Tetragonal VMnZn6 from first principles

The starting structure is that of VZn3 (Pm-3m), with half of the V replaced by Mn in one ordered arrangement.

We optimised the atoms and lattice with plane-wave PBEsol in GPAW, keeping the symmetry. For comparison we relaxed it with the machine-learned potential MACE-MPA-0.

Computing times, on virtual CPUs of a shared server
Method | k-points | One run
PBEsol (GPAW) | 10×10×5 | 6.4 min on 8 CPUs
MACE-MPA-0 | n/a | under 1 s on 1 CPU
One run is the wall time to compute the 8-atom cell from scratch, at fixed geometry with those k-points, plus any analysis of its bands, orbitals and charges, which differs between methods.

The formation energy's elemental references include antiferromagnetic fcc Mn. The spins were started parallel, and another order may lie lower. The k-mesh alone can make changes of about 3% in the density of states, so its trend here is hardly resolved.

The crystal is tetragonal (P4/mmm). Its primitive cell in extended XYZ format, in Å:
8
Lattice="-3.7722 0 0 0 -3.7722 0 0 0 7.3781" pbc="T T T"
V 0 0 0
Mn 0 0 3.689
Zn -1.886 -1.886 0
Zn -1.886 0 1.871
Zn 0 -1.886 1.871
Zn -1.886 -1.886 3.689
Zn -1.886 0 5.507
Zn 0 -1.886 5.507

Formation energy (eV/atom): MACE-MPA-0 gives −0.031
Volume per atom (Å³): MACE-MPA-0 gives 14.17
Bulk modulus (GPa): MACE-MPA-0 gives 104

Local-orbital LDA in the program SIESTA disagrees on the volume per atom, giving 12.52 Å³.

At 0 K, MACE-MPA-0 finds no imaginary vibration in a supercell of 32 atoms.